Relaxed structures: Cu3In2GaSe6

Biaxial strain was applied to Cu3In2GaSe6 in the (001) plane. Positive strain is tensile. Indices refer to the conventional cell of the ordered crystal (P-4m2). The atoms and the rest of the lattice relaxed, so that the only stress is the imposed one.

Cu3In2GaSe6 (P-4m2), -1% biaxial strain in the (001) plane, relaxed in PBEsol (VASP):
{"group": "P-4m2", "cell": {"a": 4.003, "c": 17.294}, "sites": [["Cu", "1a", 0, 0, 0], ["Cu", "2e", 0, 0, 0.3428], ["Ga", "1c", 0.5, 0.5, 0.5], ["In", "2f", 0.5, 0.5, 0.1712], ["Se", "2g", 0, 0.5, 0.2674], ["Se", "2g", 0, 0.5, 0.5828], ["Se", "2g", 0, 0.5, 0.9251]]}

Cu3In2GaSe6 (P-4m2), -0.5% biaxial strain in the (001) plane, relaxed in PBEsol (VASP):
{"group": "P-4m2", "cell": {"a": 4.023, "c": 17.184}, "sites": [["Cu", "1a", 0, 0, 0], ["Cu", "2e", 0, 0, 0.3428], ["Ga", "1c", 0.5, 0.5, 0.5], ["In", "2f", 0.5, 0.5, 0.1712], ["Se", "2g", 0, 0.5, 0.2676], ["Se", "2g", 0, 0.5, 0.583], ["Se", "2g", 0, 0.5, 0.9252]]}

Cu3In2GaSe6 (P-4m2), +0.5% biaxial strain in the (001) plane, relaxed in PBEsol (VASP):
{"group": "P-4m2", "cell": {"a": 4.063, "c": 16.963}, "sites": [["Cu", "1a", 0, 0, 0], ["Cu", "2e", 0, 0, 0.3429], ["Ga", "1c", 0.5, 0.5, 0.5], ["In", "2f", 0.5, 0.5, 0.1712], ["Se", "2g", 0, 0.5, 0.2679], ["Se", "2g", 0, 0.5, 0.5832], ["Se", "2g", 0, 0.5, 0.9255]]}

Cu3In2GaSe6 (P-4m2), +1% biaxial strain in the (001) plane, relaxed in PBEsol (VASP):
{"group": "P-4m2", "cell": {"a": 4.084, "c": 16.851}, "sites": [["Cu", "1a", 0, 0, 0], ["Cu", "2e", 0, 0, 0.3429], ["Ga", "1c", 0.5, 0.5, 0.5], ["In", "2f", 0.5, 0.5, 0.1713], ["Se", "2g", 0, 0.5, 0.2681], ["Se", "2g", 0, 0.5, 0.5833], ["Se", "2g", 0, 0.5, 0.9256]]}

Cu3In2GaSe6 (P-4m2), +1% biaxial strain in the (001) plane, other dimensions held, relaxed in PBEsol (VASP):
{"group": "P-4m2", "cell": {"a": 4.084, "c": 17.072}, "sites": [["Cu", "1a", 0, 0, 0], ["Cu", "2e", 0, 0, 0.3428], ["Ga", "1c", 0.5, 0.5, 0.5], ["In", "2f", 0.5, 0.5, 0.1712], ["Se", "2g", 0, 0.5, 0.2677], ["Se", "2g", 0, 0.5, 0.5832], ["Se", "2g", 0, 0.5, 0.9254]]}
